Relaxed structures: Sc3AlN4

The amount of Ti in Sc3AlN4 was varied, by putting it in place of one Sc atom (site 1 of 2) in cells of 32 and 16 atoms. In each cell the atoms and the lattice relaxed.

Ti substituting for Sc (site 1 of 2) in Sc3AlN4 (C2/m), 8.33% Ti, relaxed in r2SCAN (VASP):
{"group": "P-1", "cell": {"a": 6.919, "b": 6.966, "c": 8.183, "alpha": 90.27, "beta": 114.8, "gamma": 107.58}, "sites": [["Al", "2i", 0.25, 0.8739, 0.3754], ["Al", "2i", 0.2501, 0.376, 0.8744], ["N", "2i", 0.0574, 0.7287, 0.1018], ["N", "2i", 0.0581, 0.2198, 0.6049], ["N", "2i", 0.182, 0.1464, 0.2749], ["N", "2i", 0.1887, 0.6492, 0.7862], ["N", "2i", 0.3018, 0.0963, 0.9666], ["N", "2i", 0.3119, 0.6001, 0.4644], ["N", "2i", 0.4411, 0.0298, 0.6448], ["N", "2i", 0.4423, 0.5309, 0.1455], ["Sc", "1g", 0, 0.5, 0.5], ["Sc", "2i", 0.125, 0.9383, 0.6865], ["Sc", "2i", 0.1252, 0.4384, 0.1844], ["Sc", "2i", 0.3741, 0.3113, 0.5638], ["Sc", "2i", 0.3747, 0.8124, 0.0649], ["Sc", "2i", 0.499, 0.2499, 0.2494], ["Ti", "1a", 0, 0, 0]]}

Ti substituting for Sc (site 1 of 2) in Sc3AlN4 (C2/m), 8.33% Ti, relaxed in PBEsol (VASP):
{"group": "P-1", "cell": {"a": 6.878, "b": 6.928, "c": 8.13, "alpha": 90.28, "beta": 114.75, "gamma": 107.58}, "sites": [["Al", "2i", 0.2501, 0.874, 0.3755], ["Al", "2i", 0.2501, 0.3759, 0.8745], ["N", "2i", 0.0576, 0.7287, 0.1011], ["N", "2i", 0.0584, 0.2196, 0.6043], ["N", "2i", 0.1818, 0.1472, 0.2745], ["N", "2i", 0.1886, 0.6502, 0.7857], ["N", "2i", 0.3019, 0.0955, 0.9669], ["N", "2i", 0.3121, 0.5992, 0.4649], ["N", "2i", 0.441, 0.03, 0.6456], ["N", "2i", 0.4418, 0.5309, 0.1461], ["Sc", "1g", 0, 0.5, 0.5], ["Sc", "2i", 0.1253, 0.9376, 0.6864], ["Sc", "2i", 0.1254, 0.4379, 0.1843], ["Sc", "2i", 0.3738, 0.3119, 0.5638], ["Sc", "2i", 0.3746, 0.813, 0.0649], ["Sc", "2i", 0.4989, 0.2499, 0.2493], ["Ti", "1a", 0, 0, 0]]}

Ti substituting for Sc (site 1 of 2) in Sc3AlN4 (C2/m), 16.7% Ti, relaxed in r2SCAN (VASP):
16
Lattice="5.1095 1.538 0.0167 -0.0021 6.159 0.0021 -0.9114 -3.0774 5.2796" pbc="T T T"
Ti 0 0 0
Sc -0.001 3.079 0.001
N 3.759 3.041 0.705
N 3.765 6.198 0.713
Sc 2.319 1.539 1.338
Sc 2.318 4.621 1.341
N 0.817 -0.002 1.986
N 0.837 3.085 2.038
Al -0.456 -1.539 2.64
Al -0.457 1.541 2.641
N 3.359 1.534 3.26
N 3.379 4.621 3.312
Sc 1.878 -0.002 3.957
Sc 1.877 3.081 3.961
N 0.431 -1.578 4.585
N 0.437 1.579 4.593

Ti substituting for Sc (site 1 of 2) in Sc3AlN4 (C2/m), 16.7% Ti, relaxed in PBEsol (VASP):
16
Lattice="5.0767 1.5294 0.0183 -0.0022 6.1247 0.0015 -0.9035 -3.0607 5.2504" pbc="T T T"
Ti 0 0 0
Sc -0.001 3.062 0.001
N 3.733 3.023 0.696
N 3.739 6.163 0.704
Sc 2.3 1.53 1.328
Sc 2.303 4.595 1.332
N 0.818 -0.002 1.971
N 0.838 3.068 2.024
Al -0.452 -1.53 2.625
Al -0.453 1.532 2.626
N 3.333 1.525 3.246
N 3.353 4.595 3.299
Sc 1.868 -0.002 3.938
Sc 1.871 3.063 3.942
N 0.432 -1.57 4.566
N 0.438 1.57 4.575
